Relaxed structures: Li2PdAu

In Li2PdAu, every Li atom was replaced by Al or Mn. Each began in the structure of Li2PdAu, and the atoms and the lattice relaxed within its symmetry.

Li2PdAu (Fm-3m), relaxed in LDA (GPAW):
{"group": "Fm-3m", "cell": {"a": 5.91}, "sites": [["Au", "4b", 0, 0, 0.5], ["Li", "8c", 0.25, 0.25, 0.25], ["Pd", "4a", 0, 0, 0]]}

Li2PdAu (Fm-3m), relaxed in rVV10 (VASP):
{"group": "Fm-3m", "cell": {"a": 6.122}, "sites": [["Au", "4b", 0, 0, 0.5], ["Li", "8c", 0.25, 0.25, 0.25], ["Pd", "4a", 0, 0, 0]]}

Li2PdAu (Fm-3m), relaxed in r2SCAN+rVV10 (VASP):
{"group": "Fm-3m", "cell": {"a": 5.986}, "sites": [["Au", "4b", 0, 0, 0.5], ["Li", "8c", 0.25, 0.25, 0.25], ["Pd", "4a", 0, 0, 0]]}

Al2PdAu (Fm-3m), relaxed in r2SCAN+rVV10 (VASP):
{"group": "Fm-3m", "cell": {"a": 6.202}, "sites": [["Al", "8c", 0.25, 0.25, 0.25], ["Au", "4b", 0, 0, 0.5], ["Pd", "4a", 0, 0, 0]]}

Mn2PdAu (Fm-3m), spin-polarized, not the ground state, unstable to distortion according to a learned potential, relaxed in rVV10 (VASP):
{"group": "Fm-3m", "cell": {"a": 6.375}, "sites": [["Au", "4b", 0, 0, 0.5], ["Mn", "8c", 0.25, 0.25, 0.25], ["Pd", "4a", 0, 0, 0]]}

Mn2PdAu (Fm-3m), spin-polarized, not the ground state, unstable to distortion according to a learned potential, relaxed in r2SCAN+rVV10 (VASP):
{"group": "Fm-3m", "cell": {"a": 6.299}, "sites": [["Au", "4b", 0, 0, 0.5], ["Mn", "8c", 0.25, 0.25, 0.25], ["Pd", "4a", 0, 0, 0]]}

Al2PdAu (Fm-3m), held on the lattice of Li2PdAu, relaxed in LDA (GPAW):
{"group": "Fm-3m", "cell": {"a": 5.91}, "sites": [["Al", "8c", 0.25, 0.25, 0.25], ["Au", "4b", 0, 0, 0.5], ["Pd", "4a", 0, 0, 0]]}

Al2PdAu (Fm-3m), held on the lattice of Li2PdAu, relaxed in r2SCAN+rVV10 (VASP):
{"group": "Fm-3m", "cell": {"a": 5.986}, "sites": [["Al", "8c", 0.25, 0.25, 0.25], ["Au", "4b", 0, 0, 0.5], ["Pd", "4a", 0, 0, 0]]}
